ZrTiCu2Si4 (P4mm)

The starting structure is a calculated one from the Open Quantum Materials Database.

How was it computed?
r2SCAN: meta-GGA DFT (our DFT code), gave the structure
PBEsol: plane-wave DFT (our DFT code), relaxed for itself
PET-OMAD-S: machine-learned potential, relaxed for itself

Computing times, on virtual CPUs of a shared AMD EPYC server
Method | k-points | One run
r2SCAN (our DFT code) | 11×11×5 | 66 s on 1 CPU
PBEsol (our DFT code) | 11×11×5 | 38 s on 1 CPU
r2SCAN+SOC (our DFT code) | 11×11×5 | 1.7 min on 2 CPUs
HSE03 (our DFT code) | 9×9×4 | 61 s on 4 CPUs
HSE06 (our DFT code) | 9×9×4 | 64 s on 4 CPUs
PET-OMAD-S | n/a | under 1 s on 1 CPU
One run is the wall time to compute the 8-atom cell from scratch, at fixed geometry with those k-points, plus any analysis of its bands, orbitals and charges, which differs between methods.

The resistivity is only the part that phonons cause in a perfect, ordered crystal, by the Boltzmann equation with harmonic phonons and no thermal expansion. In tests, half of 74 compounds measured 1.1 to 2 times r2SCAN's value, or 1.2 to 2.1 times PBEsol's, in part from their defects. A quarter measured more, carbides often several times as much, and a few about a third less than was computed. The mean over directions is the inverse of the mean conductivity, and is near a polycrystal's value.

Where are the atoms?
The crystal is tetragonal (P4mm). Its primitive cell in POSCAR format:
ZrTiCu2Si4
1.0
3.6277 0 0
0 3.6277 0
0 0 8.8277
Si Ti Cu Zr
4 1 2 1
Direct
0 0 0.54
0.5 0.5 0.8922
0.5 0 0.2448
0 0.5 0.2448
0.5 0.5 0.4668
0.5 0 0.7185
0 0.5 0.7185
0 0 0.0007

What does the calculation predict?
Method | Formation energy (eV/atom) | Volume per atom (Å³) | Resistivity from phonons at 300 K (mean over directions), in μΩ cm | Bulk modulus (GPa)
r2SCAN | −0.485 | 14.52 | 31.7 | n/a
PBEsol | −0.569 | 14.24 | 28.7 | 144
PET-OMAD-S | −0.572 | 14.21 | n/a | 130

It has no band gap in r2SCAN, and the states at the Fermi level are mainly Si p, Ti d and Zr d. It has none in HSE03 or HSE06 either. BLYP in the program VASP disagrees on the formation energy, giving −0.276 eV/atom.

What is known of its stability?
At 0 K, r2SCAN finds no imaginary vibration in a supercell of 256 atoms.